IrRhCo6 (Pmm2)

The starting structure is that of IrCo3 (P-6m2), with half of the Ir replaced by Rh in one ordered arrangement.

VASP relaxed the cell in PBEsol, with PBE PAW potentials (Co, Rh_pv, Ir), a 500 eV cutoff, Gaussian smearing of 0.1 eV. That geometry also served for LAK (VASP). A copy was also relaxed with the machine-learned potential SevenNet-0.

Computing times, on virtual CPUs of a shared server
Method | k-points | One run
PBEsol (VASP) | 15×5×9 | 2.9 min on 8 CPUs
LAK (VASP) | 15×5×9 | 12 min on 8 CPUs
SevenNet-0 | n/a | under 1 s on 1 CPU
One run is the wall time to compute the 8-atom cell from scratch, at fixed geometry with those k-points, plus any analysis of its bands, orbitals and charges, which differs between methods.

The density of states is a broadened average over interpolated bands, and can be 20% or more from the value at the Fermi level itself. Bulk IrRhCo6 was computed with parallel spins. At its relaxed geometry under PBEsol, one antiparallel start ends about 150 meV per magnetic atom higher, and no other order was tried.

Property | Method and value
Formation energy (eV/atom) | PBEsol gives 0.069, SevenNet-0 gives 0.041
Spin moment per atom (μB) | PBEsol gives 1.30, LAK gives 1.55
Volume per atom (Å³) | PBEsol gives 11.50, SevenNet-0 gives 11.94
Bulk modulus (GPa) | SevenNet-0 gives 231
Density of states at E_F (states/eV per atom) | PBEsol gives 1.17, LAK gives 0.69

It has no band gap in PBEsol, and the states at the Fermi level are mainly Co d.

At 0 K, SevenNet-0 finds no imaginary vibration in a supercell of 64 atoms. In PBEsol it is unstable against its elements.

Orthorhombic, Pmm2 (No. 25), with a = 2.565 Å, b = 8.053 Å, c = 4.452 Å
Co 1a (0, 0, 0.000), 2g (0, 0.238, 0.333), 1c (1/2, 0, 0.501), 2h (1/2, 0.240, 0.834)
Rh 1d (1/2, 1/2, 0.499)
Ir 1b (0, 1/2, 0.999)